Computed properties of PbCd2Se2S (Cm)

PbCd2Se2S was built from PbCd2S3 (Imm2; itself made from CdS by substitution) by replacing 66.7% of the S by Se in an ordered pattern.

We optimised the atoms and lattice with plane-wave r2SCAN in our DFT code, keeping the symmetry. We then ran the hybrid HSE06 (VASP) on the result. For comparison we relaxed it with PBEsol (our DFT code) and MS1 (VASP).

Computing times, on virtual CPUs of a shared AMD EPYC server
Method | k-points | One run
r2SCAN (our DFT code) | 6×6×6 | 1.7 min on 1 CPU
PBEsol (our DFT code) | 6×6×6 | 66 s on 1 CPU
MS1 (VASP) | 6×6×6 | not given
HSE06 (VASP) | 3×3×3 | not given
One run is the wall time to compute the 6-atom cell from scratch, at fixed geometry with those k-points, plus any analysis of its bands, orbitals and charges, which differs between methods.

Spin-orbit coupling is left out of the properties listed below, though the crystal holds Pb. The formation energy's elemental references include the S8 molecule. MS1 is a meta-GGA “made simple”, with one fitted parameter. MS1 typically makes a semiconductor's gap 0.6 eV too narrow.

Monoclinic, Cm (No. 8), with a = 14.709 Å, b = 4.310 Å, c = 6.234 Å, β = 111.2°
Se 2a (0.1821, 0, 0.925), 2a (0.5059, 0, 0.303)
S 2a (0.8177, 0, 0.539)
Cd 2a (0.6744, 0, 0.668), 2a (0.3268, 0, 0.333)
Pb 2a (0.9932, 0, 0.983)

Pb has 1 S at 3.02 and 3 Se at 2.90 to 2.93 Å.

Band gap (eV): r2SCAN gives 1.94, HSE06 gives 2.35, PBEsol gives 1.57, MS1 gives 1.92
Formation energy (eV/atom): r2SCAN gives −0.654, PBEsol gives −0.472, MS1 gives −0.498
Volume per atom (Å³): r2SCAN gives 30.70, PBEsol gives 29.92, MS1 gives 31.09
Mean static permittivity: r2SCAN gives 11.0
Harmonic-mean electron mass (m_e): r2SCAN gives 0.726
Long-wavelength refractive index: r2SCAN gives 2.53, PBEsol gives 2.71

In r2SCAN the gap is indirect; the valence edge is mainly Se p and S p. Local-orbital rev-vdW-DF2 in the program CP2K disagrees on the harmonic-mean electron mass, giving 0.432 m_e.

At 0 K, r2SCAN finds no imaginary vibration at the zone centre, though PBEsol finds it unstable against strain.